Relaxed structures: Ni8Sn2Sb

One point defect at a time was put into Ni8Sn2Sb: Ni vacancy (10-fold site); Sn vacancy. The perfect cell has 33 atoms. Its lattice was held, and the atoms relaxed.

Ni8Sn2Sb (Immm), relaxed in PBEsol:
{"group": "Immm", "cell": {"a": 3.654, "b": 7.303, "c": 10.912}, "sites": [["Ni", "4g", 0, 0.2368, 0], ["Ni", "4i", 0, 0, 0.1755], ["Ni", "8l", 0, 0.2553, 0.3305], ["Sb", "2b", 0, 0.5, 0.5], ["Sn", "4j", 0, 0.5, 0.1502]]}

Ni8Sn2Sb (Immm), relaxed in r2SCAN+rVV10:
{"group": "Immm", "cell": {"a": 3.661, "b": 7.279, "c": 10.925}, "sites": [["Ni", "4g", 0, 0.237, 0], ["Ni", "4i", 0, 0, 0.1755], ["Ni", "8l", 0, 0.2552, 0.3305], ["Sb", "2b", 0, 0.5, 0.5], ["Sn", "4j", 0, 0.5, 0.1504]]}

A neutral Ni vacancy (10-fold site) in Ni8Sn2Sb (Immm), 33-atom cell, relaxed in r2SCAN:
{"group": "Imm2", "cell": {"a": 10.973, "b": 11.044, "c": 7.289}, "sites": [["Ni", "2b", 0, 0.5, 0.7546], ["Ni", "4c", 0.1687, 0, 0.7544], ["Ni", "4c", 0.1693, 0, 0.2435], ["Ni", "4c", 0.1748, 0.5, 0.001], ["Ni", "4d", 0, 0.1679, 0.2341], ["Ni", "4d", 0, 0.1722, 0.7699], ["Ni", "8e", 0.1677, 0.3363, 0.7561], ["Ni", "8e", 0.1737, 0.3312, 0.2437], ["Ni", "8e", 0.1764, 0.1672, 0.0005], ["Sb", "2a", 0, 0, 0.9983], ["Sb", "4d", 0, 0.3419, 0.0108], ["Sn", "4c", 0.1489, 0.5, 0.4902], ["Sn", "8e", 0.1487, 0.1669, 0.5003]]}

A neutral Ni vacancy (10-fold site) in Ni8Sn2Sb (Immm), 33-atom cell, relaxed in PBEsol:
{"group": "Imm2", "cell": {"a": 10.912, "b": 10.961, "c": 7.303}, "sites": [["Ni", "2b", 0, 0.5, 0.7557], ["Ni", "4c", 0.1683, 0, 0.7545], ["Ni", "4c", 0.1692, 0, 0.2433], ["Ni", "4c", 0.1756, 0.5, 0.0006], ["Ni", "4d", 0, 0.1679, 0.2341], ["Ni", "4d", 0, 0.1726, 0.7701], ["Ni", "8e", 0.1677, 0.3364, 0.7561], ["Ni", "8e", 0.1738, 0.3312, 0.2435], ["Ni", "8e", 0.1763, 0.1672, 0.0005], ["Sb", "2a", 0, 0, 0.9981], ["Sb", "4d", 0, 0.3423, 0.0117], ["Sn", "4c", 0.1478, 0.5, 0.4895], ["Sn", "8e", 0.1481, 0.167, 0.5003]]}

A neutral Ni vacancy (10-fold site) in Ni8Sn2Sb (Immm), 33-atom cell, relaxed in r2SCAN+rVV10:
{"group": "Imm2", "cell": {"a": 10.925, "b": 10.984, "c": 7.279}, "sites": [["Ni", "2b", 0, 0.5, 0.7549], ["Ni", "4c", 0.1685, 0, 0.7544], ["Ni", "4c", 0.1695, 0, 0.2434], ["Ni", "4c", 0.175, 0.5, 0.0011], ["Ni", "4d", 0, 0.1678, 0.2343], ["Ni", "4d", 0, 0.1724, 0.7699], ["Ni", "8e", 0.1676, 0.3364, 0.7559], ["Ni", "8e", 0.1735, 0.3312, 0.2438], ["Ni", "8e", 0.1763, 0.1672, 0.0005], ["Sb", "2a", 0, 0, 0.9983], ["Sb", "4d", 0, 0.342, 0.0112], ["Sn", "4c", 0.1479, 0.5, 0.4895], ["Sn", "8e", 0.1484, 0.1668, 0.5003]]}

A neutral Sn vacancy in Ni8Sn2Sb (Immm), 33-atom cell, relaxed in r2SCAN:
{"group": "Imm2", "cell": {"a": 7.289, "b": 11.044, "c": 10.973}, "sites": [["Ni", "2a", 0, 0, 0.1766], ["Ni", "2a", 0, 0, 0.8257], ["Ni", "4c", 0.2321, 0.5, 0.8182], ["Ni", "4c", 0.2441, 0.5, 0.1705], ["Ni", "4c", 0.247, 0, 0.0146], ["Ni", "4d", 0, 0.3344, 0.1764], ["Ni", "4d", 0, 0.3375, 0.8187], ["Ni", "8e", 0.2346, 0.3331, 0.9987], ["Ni", "8e", 0.2446, 0.1659, 0.8315], ["Ni", "8e", 0.2462, 0.1654, 0.1702], ["Sb", "2b", 0, 0.5, 0.9978], ["Sb", "4d", 0, 0.1637, 0.9995], ["Sn", "2b", 0, 0.5, 0.3566], ["Sn", "4d", 0, 0.1646, 0.348], ["Sn", "4d", 0, 0.1688, 0.6499]]}

A neutral Sn vacancy in Ni8Sn2Sb (Immm), 33-atom cell, relaxed in PBEsol:
{"group": "Imm2", "cell": {"a": 7.303, "b": 10.961, "c": 10.912}, "sites": [["Ni", "2b", 0, 0.5, 0.1765], ["Ni", "2b", 0, 0.5, 0.826], ["Ni", "4c", 0.2327, 0, 0.8185], ["Ni", "4c", 0.2439, 0, 0.1706], ["Ni", "4c", 0.2466, 0.5, 0.0144], ["Ni", "4d", 0, 0.1624, 0.8186], ["Ni", "4d", 0, 0.1656, 0.1763], ["Ni", "8e", 0.2348, 0.1665, 0.9986], ["Ni", "8e", 0.2448, 0.3341, 0.8316], ["Ni", "8e", 0.2461, 0.3342, 0.1699], ["Sb", "2a", 0, 0, 0.9979], ["Sb", "4d", 0, 0.3358, 0.9993], ["Sn", "2a", 0, 0, 0.3575], ["Sn", "4d", 0, 0.3315, 0.6494], ["Sn", "4d", 0, 0.3354, 0.3485]]}

A neutral Sn vacancy in Ni8Sn2Sb (Immm), 33-atom cell, relaxed in r2SCAN+rVV10:
{"group": "Imm2", "cell": {"a": 7.279, "b": 10.984, "c": 10.925}, "sites": [["Ni", "2a", 0, 0, 0.1765], ["Ni", "2a", 0, 0, 0.826], ["Ni", "4c", 0.2324, 0.5, 0.8184], ["Ni", "4c", 0.2441, 0.5, 0.1704], ["Ni", "4c", 0.2488, 0, 0.0152], ["Ni", "4d", 0, 0.3342, 0.1762], ["Ni", "4d", 0, 0.3376, 0.8186], ["Ni", "8e", 0.2347, 0.3331, 0.9986], ["Ni", "8e", 0.2447, 0.1659, 0.8316], ["Ni", "8e", 0.2469, 0.1654, 0.17], ["Sb", "2b", 0, 0.5, 0.9979], ["Sb", "4d", 0, 0.1635, 0.9996], ["Sn", "2b", 0, 0.5, 0.3567], ["Sn", "4d", 0, 0.1645, 0.3482], ["Sn", "4d", 0, 0.1686, 0.6494]]}
